Relaxed structures: C2H8ClN5O

Hydrostatic pressure was applied to C2H8ClN5O. The atoms and the lattice relaxed at each pressure.

C2H8ClN5O (P-1), relaxed in HSE06+D3 (VASP) (doubtful: two programs disagree under rVV10):
{"group": "P-1", "cell": {"a": 6.155, "b": 6.214, "c": 8.748, "alpha": 82.74, "beta": 78.63, "gamma": 84.42}, "sites": [["C", "2i", 0.106, 0.7538, 0.4727], ["C", "2i", 0.4045, 0.7844, 0.2892], ["Cl", "2i", 0.2157, 0.2953, 0.0833], ["H", "2i", 0.0427, 0.9423, 0.1461], ["H", "2i", 0.0653, 0.6714, 0.1445], ["H", "2i", 0.1427, 0.2715, 0.3371], ["H", "2i", 0.2255, 0.2445, 0.5215], ["H", "2i", 0.2624, 0.5854, 0.8995], ["H", "2i", 0.3, 0.729, 0.6541], ["H", "2i", 0.4729, 0.714, 0.8588], ["H", "2i", 0.4918, 0.1983, 0.8261], ["N", "2i", 0.0307, 0.7958, 0.2127], ["N", "2i", 0.1031, 0.2562, 0.4567], ["N", "2i", 0.1776, 0.7775, 0.3152], ["N", "2i", 0.287, 0.7452, 0.5351], ["N", "2i", 0.4734, 0.7649, 0.421], ["O", "2i", 0.3256, 0.7101, 0.833]]}

C2H8ClN5O (P-1), relaxed in r2SCAN+rVV10 (our DFT code):
{"group": "P-1", "cell": {"a": 6.046, "b": 6.112, "c": 8.738, "alpha": 78.93, "beta": 82.57, "gamma": 83.35}, "sites": [["C", "2i", 0.2144, 0.6189, 0.7113], ["C", "2i", 0.247, 0.9155, 0.5253], ["Cl", "2i", 0.2946, 0.2205, 0.0812], ["H", "2i", 0.0556, 0.0026, 0.8475], ["H", "2i", 0.1968, 0.5172, 0.8273], ["H", "2i", 0.2457, 0.2497, 0.5186], ["H", "2i", 0.2669, 0.7149, 0.3453], ["H", "2i", 0.2697, 0.538, 0.1411], ["H", "2i", 0.2731, 0.162, 0.3336], ["H", "2i", 0.3317, 0.9524, 0.8568], ["H", "2i", 0.4021, 0.7455, 0.0996], ["N", "2i", 0.2094, 0.0007, 0.7839], ["N", "2i", 0.2214, 0.8476, 0.6834], ["N", "2i", 0.2343, 0.5451, 0.58], ["N", "2i", 0.255, 0.7311, 0.464], ["N", "2i", 0.2593, 0.125, 0.4536], ["O", "2i", 0.2705, 0.6885, 0.1647]]}

C2H8ClN5O (P-1), at 2 GPa, relaxed in HSE06+D3 (VASP):
{"group": "P-1", "cell": {"a": 5.915, "b": 5.991, "c": 8.603, "alpha": 78.65, "beta": 82.36, "gamma": 80.7}, "sites": [["C", "2i", 0.2168, 0.6233, 0.7126], ["C", "2i", 0.2489, 0.923, 0.5223], ["Cl", "2i", 0.287, 0.235, 0.0748], ["H", "2i", 0.0536, 0.0342, 0.8431], ["H", "2i", 0.2007, 0.5203, 0.8305], ["H", "2i", 0.247, 0.2633, 0.5145], ["H", "2i", 0.2582, 0.5492, 0.1358], ["H", "2i", 0.2679, 0.7182, 0.3416], ["H", "2i", 0.2734, 0.1729, 0.3273], ["H", "2i", 0.3366, 0.9583, 0.858], ["H", "2i", 0.4058, 0.7469, 0.0955], ["N", "2i", 0.2128, 0.0119, 0.7825], ["N", "2i", 0.2227, 0.856, 0.6827], ["N", "2i", 0.2367, 0.5475, 0.5801], ["N", "2i", 0.2565, 0.7345, 0.4618], ["N", "2i", 0.2609, 0.1354, 0.4488], ["O", "2i", 0.2677, 0.7002, 0.1608]]}

C2H8ClN5O (P-1), at 2 GPa, relaxed in rVV10 (our DFT code):
{"group": "P-1", "cell": {"a": 5.885, "b": 6.015, "c": 8.66, "alpha": 78.48, "beta": 82.02, "gamma": 79.92}, "sites": [["C", "2i", 0.2168, 0.6284, 0.7131], ["C", "2i", 0.2491, 0.9295, 0.5211], ["Cl", "2i", 0.2814, 0.2358, 0.0725], ["H", "2i", 0.0539, 0.0478, 0.843], ["H", "2i", 0.2005, 0.5258, 0.8314], ["H", "2i", 0.247, 0.2722, 0.5123], ["H", "2i", 0.2528, 0.552, 0.1332], ["H", "2i", 0.2684, 0.722, 0.3403], ["H", "2i", 0.2721, 0.1797, 0.3247], ["H", "2i", 0.339, 0.9564, 0.8602], ["H", "2i", 0.4058, 0.7467, 0.0934], ["N", "2i", 0.2168, 0.0211, 0.7824], ["N", "2i", 0.2216, 0.8626, 0.6824], ["N", "2i", 0.2375, 0.5503, 0.5804], ["N", "2i", 0.2574, 0.7395, 0.4606], ["N", "2i", 0.2623, 0.1428, 0.4466], ["O", "2i", 0.2619, 0.7048, 0.1576]]}

C2H8ClN5O (P-1), at 2 GPa, relaxed in r2SCAN+D3(BJ) (our DFT code):
{"group": "P-1", "cell": {"a": 5.824, "b": 5.981, "c": 8.615, "alpha": 78.29, "beta": 82.75, "gamma": 81.36}, "sites": [["C", "2i", 0.2169, 0.6284, 0.7114], ["C", "2i", 0.2483, 0.9307, 0.5201], ["Cl", "2i", 0.2821, 0.2317, 0.0731], ["H", "2i", 0.0585, 0.0375, 0.8429], ["H", "2i", 0.201, 0.5247, 0.8295], ["H", "2i", 0.2475, 0.2719, 0.5118], ["H", "2i", 0.2548, 0.5474, 0.1351], ["H", "2i", 0.2657, 0.7242, 0.3401], ["H", "2i", 0.2715, 0.1816, 0.3247], ["H", "2i", 0.3438, 0.958, 0.8565], ["H", "2i", 0.4037, 0.7466, 0.0956], ["N", "2i", 0.2187, 0.0186, 0.7805], ["N", "2i", 0.222, 0.8623, 0.6808], ["N", "2i", 0.236, 0.5524, 0.5791], ["N", "2i", 0.2551, 0.7419, 0.4598], ["N", "2i", 0.2628, 0.144, 0.4462], ["O", "2i", 0.2625, 0.6994, 0.1594]]}

C2H8ClN5O (P-1), at 2 GPa, relaxed in r2SCAN+rVV10 (our DFT code):
{"group": "P-1", "cell": {"a": 5.783, "b": 5.971, "c": 8.616, "alpha": 78.08, "beta": 82.88, "gamma": 81.74}, "sites": [["C", "2i", 0.2175, 0.6304, 0.711], ["C", "2i", 0.2482, 0.9339, 0.5194], ["Cl", "2i", 0.2807, 0.2315, 0.0725], ["H", "2i", 0.0593, 0.04, 0.8421], ["H", "2i", 0.202, 0.5259, 0.8294], ["H", "2i", 0.248, 0.276, 0.511], ["H", "2i", 0.2515, 0.5471, 0.1356], ["H", "2i", 0.2651, 0.7272, 0.3395], ["H", "2i", 0.2717, 0.1858, 0.3236], ["H", "2i", 0.3458, 0.9587, 0.8562], ["H", "2i", 0.4035, 0.746, 0.0956], ["N", "2i", 0.2205, 0.021, 0.7797], ["N", "2i", 0.2219, 0.865, 0.6802], ["N", "2i", 0.2363, 0.5547, 0.5787], ["N", "2i", 0.2546, 0.745, 0.4592], ["N", "2i", 0.2634, 0.148, 0.4453], ["O", "2i", 0.2608, 0.6992, 0.1596]]}

C2H8ClN5O (P-1), at 6 GPa, relaxed in HSE06+D3 (VASP):
{"group": "P-1", "cell": {"a": 5.565, "b": 5.829, "c": 8.446, "alpha": 77.61, "beta": 83.5, "gamma": 81.57}, "sites": [["C", "2i", 0.2205, 0.6241, 0.7135], ["C", "2i", 0.2495, 0.9345, 0.517], ["Cl", "2i", 0.271, 0.2352, 0.0683], ["H", "2i", 0.0597, 0.0441, 0.8437], ["H", "2i", 0.207, 0.5159, 0.8341], ["H", "2i", 0.2424, 0.5477, 0.131], ["H", "2i", 0.249, 0.2838, 0.5089], ["H", "2i", 0.2645, 0.7239, 0.3354], ["H", "2i", 0.27, 0.1935, 0.318], ["H", "2i", 0.3582, 0.9603, 0.8571], ["H", "2i", 0.4103, 0.7436, 0.0921], ["N", "2i", 0.2242, 0.8638, 0.6806], ["N", "2i", 0.225, 0.0215, 0.7804], ["N", "2i", 0.238, 0.5483, 0.5793], ["N", "2i", 0.2548, 0.7417, 0.4572], ["N", "2i", 0.2633, 0.1537, 0.4416], ["O", "2i", 0.2604, 0.7006, 0.1561]]}

C2H8ClN5O (P-1), at 6 GPa, relaxed in rVV10 (our DFT code):
{"group": "P-1", "cell": {"a": 5.558, "b": 5.861, "c": 8.515, "alpha": 77.25, "beta": 83.23, "gamma": 80.93}, "sites": [["C", "2i", 0.2213, 0.6276, 0.7128], ["C", "2i", 0.2493, 0.9398, 0.5146], ["Cl", "2i", 0.2651, 0.2341, 0.0662], ["H", "2i", 0.0627, 0.052, 0.8439], ["H", "2i", 0.2073, 0.5196, 0.8338], ["H", "2i", 0.2381, 0.5481, 0.1279], ["H", "2i", 0.249, 0.2905, 0.5059], ["H", "2i", 0.2651, 0.7273, 0.3334], ["H", "2i", 0.2691, 0.1998, 0.3145], ["H", "2i", 0.3632, 0.9584, 0.8558], ["H", "2i", 0.4107, 0.741, 0.0894], ["N", "2i", 0.223, 0.8687, 0.679], ["N", "2i", 0.2294, 0.0284, 0.7786], ["N", "2i", 0.2388, 0.55, 0.5788], ["N", "2i", 0.2552, 0.7459, 0.455], ["N", "2i", 0.2649, 0.1597, 0.4384], ["O", "2i", 0.2565, 0.7018, 0.1528]]}

C2H8ClN5O (P-1), at 6 GPa, relaxed in r2SCAN+rVV10 (our DFT code):
{"group": "P-1", "cell": {"a": 5.474, "b": 5.812, "c": 8.467, "alpha": 76.9, "beta": 83.78, "gamma": 82.53}, "sites": [["C", "2i", 0.2221, 0.6327, 0.7117], ["C", "2i", 0.2485, 0.947, 0.5137], ["Cl", "2i", 0.2657, 0.2325, 0.0668], ["H", "2i", 0.0646, 0.0537, 0.8411], ["H", "2i", 0.2093, 0.5229, 0.833], ["H", "2i", 0.2346, 0.5462, 0.1309], ["H", "2i", 0.2509, 0.2975, 0.5052], ["H", "2i", 0.2632, 0.7345, 0.3332], ["H", "2i", 0.2707, 0.2082, 0.3138], ["H", "2i", 0.3641, 0.9623, 0.8552], ["H", "2i", 0.4095, 0.7409, 0.0923], ["N", "2i", 0.2227, 0.8743, 0.6778], ["N", "2i", 0.2317, 0.0322, 0.777], ["N", "2i", 0.2389, 0.5568, 0.578], ["N", "2i", 0.2533, 0.7537, 0.4544], ["N", "2i", 0.2653, 0.1679, 0.4376], ["O", "2i", 0.2554, 0.6991, 0.1556]]}
